Relaxed structures: MnCoGe

In MnCoGe, one Co atom in 12 was replaced by Ni or Ir. All runs used one cell of 36 atoms, in which the atoms and the lattice relaxed.

MnCoGe (P63/mmc), spin-polarized, relaxed in r2SCAN+rVV10:
{"group": "P6_3/mmc", "cell": {"a": 4.054, "c": 5.304}, "sites": [["Co", "2c", "1/3", "2/3", 0.25], ["Ge", "2d", "1/3", "2/3", 0.75], ["Mn", "2a", 0, 0, 0]]}

Ni substituting for Co in MnCoGe (P63/mmc), 1 in 12, spin-polarized, relaxed in r2SCAN:
{"group": "P-62m", "cell": {"a": 7.043, "c": 10.687}, "sites": [["Co", "1b", 0, 0, 0.5], ["Co", "2c", "1/3", "2/3", 0], ["Co", "2d", "1/3", "2/3", 0.5], ["Co", "6i", 0, 0.3326, 0.2471], ["Ge", "2e", 0, 0, 0.2552], ["Ge", "3f", 0, 0.3324, 0], ["Ge", "3g", 0, 0.3324, 0.5], ["Ge", "4h", "1/3", "2/3", 0.2519], ["Mn", "6i", 0, 0.6645, 0.1258], ["Mn", "6i", 0, 0.6658, 0.3749], ["Ni", "1a", 0, 0, 0]]}

Ni substituting for Co in MnCoGe (P63/mmc), 1 in 12, spin-polarized, relaxed in PBEsol:
{"group": "P-62m", "cell": {"a": 6.963, "c": 10.068}, "sites": [["Co", "1b", 0, 0, 0.5], ["Co", "2c", "1/3", "2/3", 0], ["Co", "2d", "1/3", "2/3", 0.5], ["Co", "6i", 0, 0.3328, 0.2487], ["Ge", "2e", 0, 0, 0.2544], ["Ge", "3f", 0, 0.3338, 0], ["Ge", "3g", 0, 0.3332, 0.5], ["Ge", "4h", "1/3", "2/3", 0.251], ["Mn", "6i", 0, 0.6662, 0.3758], ["Mn", "6i", 0, 0.6662, 0.1261], ["Ni", "1a", 0, 0, 0]]}

Ir substituting for Co in MnCoGe (P63/mmc), 1 in 12, spin-polarized, relaxed in r2SCAN:
{"group": "P-62m", "cell": {"a": 7.08, "c": 10.718}, "sites": [["Co", "1b", 0, 0, 0.5], ["Co", "2c", "1/3", "2/3", 0], ["Co", "2d", "1/3", "2/3", 0.5], ["Co", "6i", 0, 0.3339, 0.2519], ["Ge", "2e", 0, 0, 0.2505], ["Ge", "3f", 0, 0.3435, 0], ["Ge", "3g", 0, 0.3338, 0.5], ["Ge", "4h", "1/3", "2/3", 0.2523], ["Ir", "1a", 0, 0, 0], ["Mn", "6i", 0, 0.6613, 0.1275], ["Mn", "6i", 0, 0.668, 0.3757]]}

Ir substituting for Co in MnCoGe (P63/mmc), 1 in 12, spin-polarized, relaxed in PBEsol:
{"group": "P-62m", "cell": {"a": 7.004, "c": 10.09}, "sites": [["Co", "1b", 0, 0, 0.5], ["Co", "2c", "1/3", "2/3", 0], ["Co", "2d", "1/3", "2/3", 0.5], ["Co", "6i", 0, 0.334, 0.2514], ["Ge", "2e", 0, 0, 0.2561], ["Ge", "3f", 0, 0.3464, 0], ["Ge", "3g", 0, 0.3338, 0.5], ["Ge", "4h", "1/3", "2/3", 0.2512], ["Ir", "1a", 0, 0, 0], ["Mn", "6i", 0, 0.664, 0.1276], ["Mn", "6i", 0, 0.6667, 0.3758]]}

Ir substituting for Co in MnCoGe (P63/mmc), 1 in 12, spin-polarized, relaxed in r2SCAN+rVV10:
{"group": "P-62m", "cell": {"a": 7.059, "c": 10.661}, "sites": [["Co", "1b", 0, 0, 0.5], ["Co", "2c", "1/3", "2/3", 0], ["Co", "2d", "1/3", "2/3", 0.5], ["Co", "6i", 0, 0.3338, 0.2516], ["Ge", "2e", 0, 0, 0.2507], ["Ge", "3f", 0, 0.3436, 0], ["Ge", "3g", 0, 0.3339, 0.5], ["Ge", "4h", "1/3", "2/3", 0.2523], ["Ir", "1a", 0, 0, 0], ["Mn", "6i", 0, 0.6614, 0.1275], ["Mn", "6i", 0, 0.6681, 0.3757]]}
